Relaxed structures: La8PdSn2

Films of La8PdSn2 with (001) faces were cut to different thicknesses. Each has the bulk's composition, and bare surfaces. Indices refer to the conventional cell of the ordered crystal (C2/m). The in-plane lattice was held at the bulk's, and all atoms relaxed.

La8PdSn2 (C2/m), relaxed in r2SCAN (doubtful: it relaxed to a cell whose proportions differ from the given one's by over 8%):
{"group": "C2/m", "cell": {"a": 20.211, "b": 5.238, "c": 7.095, "beta": 106.83}, "sites": [["La", "4i", 0.0137, 0.5, 0.7887], ["La", "4i", 0.0886, 0, 0.4586], ["La", "4i", 0.1503, 0, 0.99], ["La", "4i", 0.2169, 0.5, 0.309], ["Pd", "2a", 0, 0, 0], ["Sn", "4i", 0.1772, 0.5, 0.737]]}

The (001) surface of La8PdSn2 (C2/m), 6.4 Å film, relaxed in PBEsol:
11
Lattice="9.9859 -0.0322 0 -1.4442 5.205 0 0 0 18.711" pbc="T T F"
La 3.868 1.073 7.055
Sn 7.094 1.968 7.706
La 4.668 4.098 7.863
La 0.716 3.001 8
La 8.017 5.027 8.182
Pd 2.246 0.623 9.355
La 5.015 1.392 10.529
La 2.331 3.45 10.711
La 8.365 2.321 10.848
Sn 5.939 4.451 11.004
La 0.624 0.173 11.656

The (001) surface of La8PdSn2 (C2/m), 6.4 Å film, relaxed in r2SCAN:
11
Lattice="10.4364 0.1773 0 -1.4007 5.0482 0 0 0 18.711" pbc="T T F"
La 4.065 1.128 7.126
Sn 7.453 2.068 7.672
La 4.966 4.096 7.661
La 0.61 2.888 8.025
La 8.416 5.054 8.214
Pd 2.36 0.655 9.355
La 5.34 1.482 10.497
La 2.709 3.47 10.686
La 8.79 2.439 11.05
Sn 6.303 4.467 11.039
La 0.655 0.182 11.585

The (001) surface of La8PdSn2 (C2/m), 12.9 Å film, relaxed in PBEsol:
22
Lattice="9.9859 -0.0322 0 -1.4442 5.205 0 0 0 25.1531" pbc="T T F"
La 3.964 1.1 6.653
Sn 7.202 1.998 7.556
La 0.609 2.972 7.876
La 4.637 4.09 8.318
La 7.82 4.973 8.762
Pd 2.361 0.655 8.896
La 5.077 1.409 10.021
La 2.001 3.358 10.826
La 7.951 2.206 11.001
Sn 5.346 4.286 11.591
La 1.5 0.416 11.772
La 5.237 1.453 13.381
Sn -0.053 2.788 13.562
La 7.327 4.836 14.152
La 3.292 3.716 14.328
La 1.66 0.461 15.132
Pd 4.376 1.214 16.257
La 7.458 2.069 16.391
La 0.655 2.985 16.836
La 4.683 4.102 17.277
Sn 8.077 5.044 17.597
La 2.773 0.769 18.5

The (001) surface of La8PdSn2 (C2/m), 12.9 Å film, relaxed in r2SCAN:
22
Lattice="10.4364 0.1773 0 -1.4007 5.0482 0 0 0 25.1531" pbc="T T F"
La 4.4 1.221 6.479
Sn 7.698 2.136 7.408
La 0.894 2.966 7.609
La 5.2 4.161 8.279
La 8.595 5.103 8.442
Pd 2.651 0.736 8.694
La 5.458 1.514 9.978
La 2.335 3.366 10.679
La 8.346 2.316 10.936
La 1.618 0.449 11.658
Sn 5.641 4.284 11.711
Sn 0.038 2.729 13.442
La 5.462 1.516 13.495
La 7.77 4.874 14.217
La 3.344 3.646 14.474
La 1.622 0.45 15.175
Pd 4.429 1.229 16.459
La 7.521 2.087 16.712
La 0.479 2.851 16.874
La 4.786 4.046 17.544
Sn 8.417 5.054 17.745
La 2.68 0.744 18.674

The (001) surface of La8PdSn2 (C2/m), 19.3 Å film, relaxed in PBEsol:
33
Lattice="9.9859 -0.0322 0 -1.4442 5.205 0 0 0 31.5952" pbc="T T F"
La 3.9 1.082 6.639
Sn 7.248 2.011 7.529
La 0.615 2.973 7.969
La 4.666 4.097 8.236
La 7.842 4.979 8.775
Pd 2.326 0.645 8.939
La 5.098 1.415 9.891
La 1.974 3.35 10.805
La 8.019 2.225 11.132
Sn 5.381 4.296 11.488
La 1.517 0.421 11.937
La 5.158 1.431 13.109
Sn -0.064 2.785 13.8
La 7.201 4.801 14.217
La 3.167 3.682 14.348
La 1.563 0.434 15.452
Pd 4.491 1.246 15.798
La 7.419 2.058 16.144
La 4.371 4.016 17.247
La 0.337 2.896 17.379
Sn 7.602 4.912 17.795
La 3.824 1.061 18.486
La 7.465 2.071 19.659
Sn 2.157 3.401 20.107
La 0.963 0.267 20.463
La 5.564 4.347 20.79
La 3.884 1.078 21.704
Pd 6.656 1.847 22.656
La -0.304 2.719 22.82
La 2.872 3.6 23.36
La 6.923 4.724 23.627
Sn 1.735 0.481 24.067
La 5.082 1.41 24.957
